Relaxed structures: NiMoO4

The amount of Nb in NiMoO4 was varied, by putting it in place of one Mo atom (site 2 of 2) in cells of 48 and 24 atoms. In each cell the atoms and the lattice relaxed.

Nb substituting for Mo (site 2 of 2) in NiMoO4 (C2/m), 12.5% Nb, spin-polarized, relaxed in r2SCAN:
48
Lattice="1.6632 -4.34 7.0014 1.6632 4.34 7.0014 -9.5482 0 0.0155" pbc="T T T"
O -8.387 0 0.424
Mo -2.531 0 0.989
Ni -8.876 0 2.416
O -2.789 0 2.866
O -7.592 -1.384 2.952
O -7.592 1.384 2.952
Mo -1.543 -1.893 3.52
Mo -1.543 1.893 3.52
O -5.085 -1.386 4.065
O -0.4 0 4.069
O -5.085 1.386 4.065
Ni -3.81 0 4.612
O -7.046 -3.029 5.178
O -2.313 -1.329 5.162
O -2.313 1.329 5.162
O -7.046 3.029 5.178
Nb -0.534 0 6.072
O -4.421 -2.973 6.487
O 0.459 -1.436 6.481
O 0.459 1.436 6.481
O -4.421 2.973 6.487
O -4.382 0 6.584
Ni -7.879 -2.746 7.018
Ni -3.103 -1.595 7.011
Ni -3.103 1.595 7.011
Ni -7.879 2.746 7.018
O -1.817 -2.977 7.528
O -1.905 0 7.481
O -1.817 2.977 7.528
O -6.603 -1.383 7.575
O -6.603 1.383 7.575
Mo -5.644 0 7.981
O 0.828 -3.027 8.828
O -3.949 -1.322 8.847
O -3.949 1.322 8.847
O 0.828 3.027 8.828
Ni -2.39 0 9.401
O -1.134 -1.403 9.948
O -5.847 0 9.903
O -1.134 1.403 9.948
Mo -4.674 -1.911 10.502
Mo -4.674 1.911 10.502
O 1.367 -1.388 11.064
O -3.44 0 11.137
O 1.367 1.388 11.064
Ni 2.633 0 11.607
Mo -3.692 0 13.009
O 2.132 0 13.571

Nb substituting for Mo (site 2 of 2) in NiMoO4 (C2/m), 12.5% Nb, spin-polarized, relaxed in PBEsol:
48
Lattice="1.6172 -4.2968 6.9936 1.6172 4.2968 6.9936 -9.4575 0 0.0566" pbc="T T T"
O -8.304 0 0.481
Mo -2.494 0 1.003
Ni -8.797 0 2.459
O -2.77 0 2.892
O -7.55 -1.369 2.978
O -7.55 1.369 2.978
Mo -1.549 -1.861 3.529
Mo -1.549 1.861 3.529
O -5.039 -1.371 4.087
O -0.415 0 4.066
O -5.039 1.371 4.087
Ni -3.799 0 4.621
O -7.008 -3.002 5.218
O -2.316 -1.309 5.189
O -2.316 1.309 5.189
O -7.008 3.002 5.218
Nb -0.573 0 6.074
O -4.393 -2.927 6.498
O 0.425 -1.43 6.488
O 0.425 1.43 6.488
O -4.393 2.927 6.498
O -4.355 0 6.576
Ni -3.104 -1.581 7.021
Ni -3.104 1.581 7.021
Ni -7.823 -2.721 7.058
Ni -7.823 2.721 7.058
O -1.833 -2.931 7.534
O -1.932 0 7.511
O -1.833 2.931 7.534
O -6.577 -1.384 7.592
O -6.577 1.384 7.592
Mo -5.607 0 7.999
O 0.785 -3.003 8.818
O -3.951 -1.301 8.841
O -3.951 1.301 8.841
O 0.785 3.003 8.818
Ni -2.414 0 9.414
O -1.186 -1.381 9.948
O -5.836 0 9.934
O -1.186 1.381 9.948
Mo -4.677 -1.873 10.52
Mo -4.677 1.873 10.52
O 1.318 -1.37 11.068
O -3.469 0 11.134
O 1.318 1.37 11.068
Ni 2.557 0 11.593
Mo -3.725 0 13.025
O 2.077 0 13.549

Nb substituting for Mo (site 2 of 2) in NiMoO4 (C2/m), 12.5% Nb, spin-polarized, relaxed in r2SCAN+rVV10:
48
Lattice="1.6511 -4.3248 6.9821 1.6511 4.3248 6.9821 -9.5171 0 0.0245" pbc="T T T"
O -8.358 0 0.436
Mo -2.522 0 0.987
Ni -8.852 0 2.417
O -2.782 0 2.867
O -7.577 -1.378 2.951
O -7.577 1.378 2.951
Mo -1.543 -1.885 3.512
Mo -1.543 1.885 3.512
O -5.065 -1.381 4.06
O -0.402 0 4.057
O -5.065 1.381 4.06
Ni -3.798 0 4.605
O -7.025 -3.016 5.176
O -2.305 -1.325 5.158
O -2.305 1.325 5.158
O -7.025 3.016 5.176
Nb -0.54 0 6.059
O -4.41 -2.957 6.476
O 0.453 -1.437 6.464
O 0.453 1.437 6.464
O -4.41 2.957 6.476
O -4.376 0 6.563
Ni -7.857 -2.741 7.008
Ni -3.099 -1.587 6.997
Ni -3.099 1.587 6.997
Ni -7.857 2.741 7.008
O -1.82 -2.961 7.512
O -1.903 0 7.471
O -1.82 2.961 7.512
O -6.591 -1.385 7.562
O -6.591 1.385 7.562
Mo -5.632 0 7.964
O 0.812 -3.016 8.8
O -3.949 -1.318 8.822
O -3.949 1.318 8.822
O 0.812 3.016 8.8
Ni -2.396 0 9.38
O -1.149 -1.398 9.925
O -5.837 0 9.886
O -1.149 1.398 9.925
Mo -4.669 -1.903 10.48
Mo -4.669 1.903 10.48
O 1.36 -1.383 11.032
O 1.36 1.383 11.032
O -3.44 0 11.109
Ni 2.616 0 11.575
Mo -3.692 0 12.981
O 2.109 0 13.529

Nb substituting for Mo (site 2 of 2) in NiMoO4 (C2/m), 12.5% Nb, spin-polarized, relaxed in HSE06:
48
Lattice="1.6684 -4.3502 7.0123 1.6684 4.3502 7.0123 -9.5878 0 0.0178" pbc="T T T"
O -8.429 0 0.402
Mo -2.529 0 1.012
Ni -8.922 0 2.429
O -2.798 0 2.868
O -7.605 -1.402 2.968
O -7.605 1.402 2.968
Mo -1.549 -1.887 3.532
Mo -1.549 1.887 3.532
O -5.13 -1.406 4.056
O -0.416 0 4.085
O -5.13 1.406 4.056
Ni -3.83 0 4.621
O -7.062 -3.038 5.171
O -2.315 -1.334 5.161
O -2.315 1.334 5.161
O -7.062 3.038 5.171
Nb -0.543 0 6.084
O -4.465 -3.005 6.488
O 0.452 -1.423 6.489
O 0.452 1.423 6.489
O -4.465 3.005 6.488
O -4.415 0 6.613
Ni 1.668 -2.746 7.011
Ni -3.111 -1.6 7.025
Ni -3.111 1.6 7.025
Ni 1.668 2.746 7.011
O -1.903 0 7.483
O -1.802 -3.01 7.552
O -6.62 -1.365 7.596
O -6.62 1.365 7.596
O -1.802 3.01 7.552
Mo -5.662 0 7.998
O 0.814 -3.037 8.857
O -3.982 -1.326 8.871
O -3.982 1.326 8.871
O 0.814 3.037 8.857
Ni -2.392 0 9.413
O -5.862 0 9.911
O -1.118 -1.425 9.98
O -1.118 1.425 9.98
Mo -4.698 -1.907 10.514
Mo -4.698 1.907 10.514
O 1.353 -1.409 11.071
O 1.353 1.409 11.071
O -3.459 0 11.159
Ni 2.641 0 11.618
Mo -3.723 0 13.01
O 2.144 0 13.612

Nb substituting for Mo (site 2 of 2) in NiMoO4 (C2/m), 25% Nb, spin-polarized, relaxed in r2SCAN:
24
Lattice="4.7742 -4.3097 -0.0147 4.7742 4.3097 -0.0147 -3.1212 0 7.0383" pbc="T T T"
Ni 4.783 -2.737 -0.011
Ni 4.783 2.737 -0.011
O 6.067 -1.377 0.521
O 1.129 0 0.451
O 6.067 1.377 0.521
Mo 7.013 0 0.968
O 3.918 -2.998 1.818
O 3.918 2.998 1.818
Ni 0.684 0 2.404
O 1.959 -1.386 2.947
O 6.763 0 2.855
O 1.959 1.386 2.947
Mo 3.217 -2.426 3.511
Mo 3.217 2.426 3.511
O 4.467 -1.373 4.056
O -0.383 0 4.082
O 4.467 1.373 4.056
Ni 5.738 0 4.608
O 2.472 -2.993 5.176
O 2.472 2.993 5.176
Nb -0.543 0 6.056
O 0.436 -1.425 6.514
O 0.436 1.425 6.514
O 5.206 0 6.582

Nb substituting for Mo (site 2 of 2) in NiMoO4 (C2/m), 25% Nb, spin-polarized, relaxed in PBEsol:
24
Lattice="4.7288 -4.2734 -0.0345 4.7288 4.2734 -0.0345 -3.1207 0 7.0512" pbc="T T T"
Ni 4.749 -2.713 -0.028
Ni 4.749 2.713 -0.028
O 6.006 -1.38 0.487
O 1.119 0 0.466
O 6.006 1.38 0.487
Mo 6.96 0 0.94
O 3.875 -2.981 1.791
O 3.875 2.981 1.791
Ni 0.665 0 2.402
O 6.683 0 2.834
O 1.909 -1.369 2.931
O 1.909 1.369 2.931
Mo 3.167 -2.418 3.5
Mo 3.167 2.418 3.5
O 4.419 -1.358 4.046
O 4.419 1.358 4.046
O -0.404 0 4.076
Ni 5.661 0 4.582
O 2.42 -2.973 5.175
O 2.42 2.973 5.175
Nb -0.578 0 6.06
O 0.407 -1.422 6.513
O 5.155 0 6.546
O 0.407 1.422 6.513

Nb substituting for Mo (site 2 of 2) in NiMoO4 (C2/m), 25% Nb, spin-polarized, relaxed in r2SCAN+rVV10:
24
Lattice="4.7597 -4.2951 -0.0175 4.7597 4.2951 -0.0175 -3.1159 0 7.0238" pbc="T T T"
Ni 4.771 -2.729 -0.013
Ni 4.771 2.729 -0.013
O 6.048 -1.379 0.518
O 1.127 0 0.453
O 6.048 1.379 0.518
Mo 6.994 0 0.96
O 3.902 -2.987 1.806
O 3.902 2.987 1.806
Ni 0.675 0 2.396
O 6.741 0 2.848
O 1.944 -1.381 2.939
O 1.944 1.381 2.939
Mo 3.205 -2.417 3.501
Mo 3.205 2.417 3.501
O 4.458 -1.368 4.043
O 4.458 1.368 4.043
O -0.385 0 4.07
Ni 5.722 0 4.596
O 2.465 -2.98 5.167
O 2.465 2.98 5.167
Nb -0.547 0 6.043
O 0.431 -1.426 6.498
O 0.431 1.426 6.498
O 5.184 0 6.558

Nb substituting for Mo (site 2 of 2) in NiMoO4 (C2/m), 25% Nb, spin-polarized, relaxed in HSE06:
24
Lattice="4.7951 -4.314 -0.0158 4.7951 4.314 -0.0158 -3.1365 0 7.0533" pbc="T T T"
Ni 4.796 -2.73 -0.015
Ni 4.796 2.73 -0.015
O 1.124 0 0.433
O 6.111 -1.357 0.536
O 6.111 1.357 0.536
Mo 7.057 0 0.977
O 3.923 -3.001 1.831
O 3.923 3.001 1.831
Ni 0.682 0 2.412
O 6.807 0 2.855
O 1.988 -1.404 2.966
O 1.988 1.404 2.966
Mo 3.231 -2.438 3.517
Mo 3.231 2.438 3.517
O 4.466 -1.391 4.047
O 4.466 1.391 4.047
O -0.388 0 4.095
Ni 5.762 0 4.614
O 2.496 -2.994 5.174
O 2.496 2.994 5.174
Nb -0.552 0 6.052
O 0.424 -1.407 6.522
O 0.424 1.407 6.522
O 5.218 0 6.613
